Relaxed structures: W3MoO12

In W3MoO12, one W atom in 6 (site 1 of 3) was replaced by V, Nb or Ta. All runs used one cell of 32 atoms, in which the atoms and the lattice relaxed.

V substituting for W (site 1 of 3) in W3MoO12 (P4), 1 in 6, relaxed in PBEsol (Quantum ESPRESSO):
{"group": "I4", "cell": {"a": 7.428, "c": 15.801}, "sites": [["Mo", "4b", 0, 0.5, 0.1429], ["O", "2a", 0, 0, 0.0016], ["O", "2a", 0, 0, 0.2461], ["O", "2a", 0, 0, 0.4954], ["O", "2a", 0, 0, 0.7473], ["O", "4b", 0, 0.5, 0.003], ["O", "4b", 0, 0.5, 0.2529], ["O", "8c", 0.003, 0.249, 0.1254], ["O", "8c", 0.0036, 0.25, 0.6249], ["O", "8c", 0.0417, 0.7493, 0.374], ["O", "8c", 0.0423, 0.7508, 0.876], ["V", "2a", 0, 0, 0.1052], ["W", "2a", 0, 0, 0.3561], ["W", "2a", 0, 0, 0.6064], ["W", "2a", 0, 0, 0.8586], ["W", "4b", 0, 0.5, 0.3922]]}

Nb substituting for W (site 1 of 3) in W3MoO12 (P4), 1 in 6, relaxed in PBEsol (Quantum ESPRESSO):
{"group": "I4", "cell": {"a": 7.546, "c": 15.827}, "sites": [["Mo", "4b", 0, 0.5, 0.1435], ["Nb", "2a", 0, 0, 0.1051], ["O", "2a", 0, 0, 0.2486], ["O", "2a", 0, 0, 0.4988], ["O", "2a", 0, 0, 0.7476], ["O", "2a", 0, 0, 0.9914], ["O", "4b", 0, 0.5, 0.0022], ["O", "4b", 0, 0.5, 0.2531], ["O", "8c", 0.0005, 0.7504, 0.6267], ["O", "8c", 0.0005, 0.743, 0.124], ["O", "8c", 0.0025, 0.7489, 0.8731], ["O", "8c", 0.0025, 0.7501, 0.3757], ["W", "2a", 0, 0, 0.3593], ["W", "2a", 0, 0, 0.6105], ["W", "2a", 0, 0, 0.86], ["W", "4b", 0, 0.5, 0.3917]]}

Ta substituting for W (site 1 of 3) in W3MoO12 (P4), 1 in 6, relaxed in PBEsol (Quantum ESPRESSO):
{"group": "I4", "cell": {"a": 7.556, "c": 15.755}, "sites": [["Mo", "4b", 0, 0.5, 0.1428], ["O", "2a", 0, 0, 0.2481], ["O", "2a", 0, 0, 0.4986], ["O", "2a", 0, 0, 0.7478], ["O", "2a", 0, 0, 0.9908], ["O", "4b", 0, 0.5, 0.0022], ["O", "4b", 0, 0.5, 0.2531], ["O", "8c", 0.0013, 0.2497, 0.6266], ["O", "8c", 0.0014, 0.2571, 0.1241], ["O", "8c", 0.0043, 0.7484, 0.8728], ["O", "8c", 0.0043, 0.7504, 0.3756], ["Ta", "2a", 0, 0, 0.1072], ["W", "2a", 0, 0, 0.36], ["W", "2a", 0, 0, 0.6113], ["W", "2a", 0, 0, 0.8615], ["W", "4b", 0, 0.5, 0.391]]}
